Relaxed structures: TaNb3P4

A uniaxial stress strained TaNb3P4 along [001]. Positive strain is tensile. Indices refer to the conventional cell of the ordered crystal (Pm). The atoms and the rest of the lattice relaxed, so that the only stress is the imposed one.

TaNb3P4 (Pm), -0.5% uniaxial strain along [001], relaxed in PBE:
{"group": "Pm", "cell": {"a": 6.39, "b": 3.346, "c": 6.556, "beta": 100.89}, "sites": [["Nb", "1a", 0.455, 0, 0.2781], ["Nb", "1a", 0.8781, 0, 0.6399], ["Nb", "1b", 0.5532, 0.5, 0.9338], ["P", "1a", 0.0956, 0, 0.358], ["P", "1a", 0.4924, 0, 0.6579], ["P", "1b", 0.1624, 0.5, 0.7443], ["P", "1b", 0.764, 0.5, 0.3112], ["Ta", "1b", 0.0592, 0.5, 0.0769]]}

TaNb3P4 (Pm), +0.5% uniaxial strain along [001], relaxed in PBE:
{"group": "Pm", "cell": {"a": 6.377, "b": 3.329, "c": 6.621, "beta": 100.98}, "sites": [["Nb", "1a", 0.4544, 0, 0.2792], ["Nb", "1a", 0.8778, 0, 0.638], ["Nb", "1b", 0.554, 0.5, 0.9341], ["P", "1a", 0.0947, 0, 0.3576], ["P", "1a", 0.4922, 0, 0.658], ["P", "1b", 0.1622, 0.5, 0.7462], ["P", "1b", 0.7649, 0.5, 0.3099], ["Ta", "1b", 0.0599, 0.5, 0.077]]}

TaNb3P4 (Pm), +1% uniaxial strain along [001], relaxed in PBE:
{"group": "Pm", "cell": {"a": 6.372, "b": 3.321, "c": 6.654, "beta": 101.03}, "sites": [["Nb", "1a", 0.454, 0, 0.2797], ["Nb", "1a", 0.8776, 0, 0.6371], ["Nb", "1b", 0.5544, 0.5, 0.9343], ["P", "1a", 0.0943, 0, 0.3574], ["P", "1a", 0.4921, 0, 0.6581], ["P", "1b", 0.1621, 0.5, 0.7472], ["P", "1b", 0.7653, 0.5, 0.3093], ["Ta", "1b", 0.0601, 0.5, 0.0769]]}

TaNb3P4 (Pm), +1% uniaxial strain along [001], other dimensions held, relaxed in PBE:
{"group": "Pm", "cell": {"a": 6.387, "b": 3.337, "c": 6.655, "beta": 101.04}, "sites": [["Nb", "1a", 0.4547, 0, 0.2798], ["Nb", "1a", 0.8782, 0, 0.6369], ["Nb", "1b", 0.5534, 0.5, 0.9339], ["P", "1a", 0.0948, 0, 0.3569], ["P", "1a", 0.4934, 0, 0.6586], ["P", "1b", 0.161, 0.5, 0.7473], ["P", "1b", 0.7644, 0.5, 0.3089], ["Ta", "1b", 0.0601, 0.5, 0.0777]]}
